Tetragonal LuAuSSe from first principles

LuAuSSe was modelled from LuAgSSe (I41md; itself made from LuAgS2 by substitution) by replacing Ag by Au.

How was it computed?
Structure relaxed by r2SCAN in our DFT code. Relaxed separately: PBE (our DFT code) and the machine-learned potential PET-MAD-S 1.6.

Computing times, on virtual CPUs of a shared Intel Xeon (Granite Rapids) server
Method | k-points | One run
r2SCAN (our DFT code) | 7×7×7 | 2.5 min on 2 CPUs
r2SCAN (VASP) | 7×7×7 | not given
PBE (our DFT code) | 7×7×7 | 2.6 min on 1 CPU
r2SCAN+D3(BJ) (VASP) | 7×7×7 | not given
PET-MAD-S 1.6 | n/a | under 1 s on 1 CPU
One run is the wall time to compute the 8-atom cell from scratch, at fixed geometry with those k-points, plus any analysis of its bands, orbitals and charges, which differs between methods.

A machine-learned potential finds that this structure, once disturbed, distorts and gains at least 126 meV per atom. The density of states is a broadened average over interpolated bands, and can be 20% or more from the value at the Fermi level itself. The formation energy's elemental references include the S8 molecule.

What does the calculation predict?
Formation energy (eV/atom): r2SCAN gives −1.199, PBE gives −1.012, PET-MAD-S 1.6 gives −1.214
Volume per atom (Å³): r2SCAN gives 22.57, PBE gives 23.03, PET-MAD-S 1.6 gives 22.44
Density of states at E_F (states/eV per atom): r2SCAN gives 0.19, PBE gives 0.21

It has no band gap in r2SCAN.

What is known of its stability?
At 0 K, PET-MAD-S 1.6 finds it unstable, with imaginary vibration at the zone centre (down to 31i cm⁻¹).

Where are the atoms?
The crystal is tetragonal (I41md). Its primitive cell in extended XYZ format, in Å:
8
Lattice="0 -5.3911 0 -5.3911 0 0 2.6956 -2.6956 -6.2123" pbc="T T T"
S 0 -5.391 -0.32
S -2.696 -5.391 -3.427
Se 0 -5.391 -5.879
Se 0 -2.696 -2.773
Au -2.696 -2.696 -3.219
Au -2.696 -5.391 -0.112
Lu 0 -5.391 -3.007
Lu -2.696 -5.391 -6.113